LiNi2IO6 (R3)

The starting structure is a calculated one from the Alexandria database (agm004950095).

HSE06: hybrid DFT (our DFT code), gave the structure
r2SCAN: meta-GGA DFT (our DFT code), relaxed for itself

Computing times, on virtual CPUs of a shared AMD EPYC server
Method | k-points | One run
HSE06 (our DFT code) | 3×3×3 | 1.7 min on 1 CPU
r2SCAN (our DFT code) | 8×8×8 | 3.9 min on 1 CPU
r2SCAN+rVV10 (our DFT code) | 8×8×8 | 1.7 min on 1 CPU
mTASK (VASP) | 8×8×8 | not given
CAM-B3LYP (our DFT code) | 3×3×3 | 1.8 min on 1 CPU
RPA@r2SCAN (VASP) | n/a | not given
PBEsol+DMFT (w2dynamics) | 8×8×8 | not given
One run is the wall time to compute the 10-atom cell from scratch, at fixed geometry with those k-points, plus any analysis of its bands, orbitals and charges, which differs between methods. Semilocal runs correct the energies, forces and stresses of HSE06 (our DFT code) and CAM-B3LYP (our DFT code) for a coarse k-mesh, and a single run's time leaves them out. The RPA's time for a cell covers about twenty starts of its program, on the primitive cell and several k-meshes, which count as one run. DMFT's k-points and times are for primitive cells, which can have fewer atoms, and one run covers its bands and all the iterations of its loop.

Spin-orbit coupling is left out of the properties listed below, though the crystal holds I. The formation energy's elemental references include the I2 molecule. The HSE06 k-mesh is coarse, which can put its gap about 0.05 eV off. Bulk LiNi2IO6 was computed with one antiparallel order, which can lower its symmetry. At its relaxed geometry under PBEsol, the parallel order ends about 195 meV per magnetic atom higher, and no other order was tried. That test may not hold for HSE06, which finds much larger moments.

Method | Band gap (eV) | Formation energy (eV/atom) | Volume per atom (Å³) | Harmonic-mean electron mass (m_e)
HSE06 | 3.76 | −1.083 | 10.54 | n/a
r2SCAN | 1.82 | −1.037 | 10.42 | 0.599

In HSE06 the gap is indirect. CAM-B3LYP typically makes a semiconductor's gap 2.5 eV too wide. The hybrid CAM-B3LYP in our DFT code disagrees on the band gap, giving 6.90 eV. PBEsol in our DFT code disagrees on the band gap, giving 0.16 eV. Dynamical mean-field theory (PBEsol+DMFT in w2dynamics; U = 8.9 eV and J = 0.93 eV on Ni d; a static U of 3 eV on I p and 8 eV on O p) describes the paramagnet at 600 K. Such results depend on U and J, and a gap is typically 0.6 eV off. The paramagnet is an insulator, whose states are 58% Ni d just below the gap and 2% just above. It has a gap of about 2.9 eV and unscreened d moments of up to 1.9 μB.

At 0 K, HSE06 finds no imaginary vibration at the zone centre. The RPA's numerical error is about 5 meV per atom in a crystal with a clear gap and 15 in one without (40 in a magnetic metal), or at times three times that, so it doesn't resolve smaller differences. Its formation energies count from magnetic elements whose own energies can be 0.1 to 0.2 eV per atom off. In RPA@r2SCAN (VASP), at the HSE06 geometry, this crystal's formation energy from the elements is −1.006 eV/atom.

The crystal is trigonal (R3). Its primitive cell in JSON:
{"lattice_angstrom": [[2.5499, 1.4722, 4.6776], [-2.5499, 1.4722, 4.6776], [0.0, -2.9444, 4.6776]], "species": ["Li", "O", "O", "O", "O", "O", "O", "Ni", "Ni", "I"], "fractional": [[0.0056, 0.0056, 0.0056], [0.2178, 0.5569, 0.8414], [0.5569, 0.8414, 0.2178], [0.8414, 0.2178, 0.5569], [0.3919, 0.0925, 0.6686], [0.0925, 0.6686, 0.3919], [0.6686, 0.3919, 0.0925], [0.7858, 0.7858, 0.7858], [0.2726, 0.2726, 0.2726], [0.4691, 0.4691, 0.4691]]}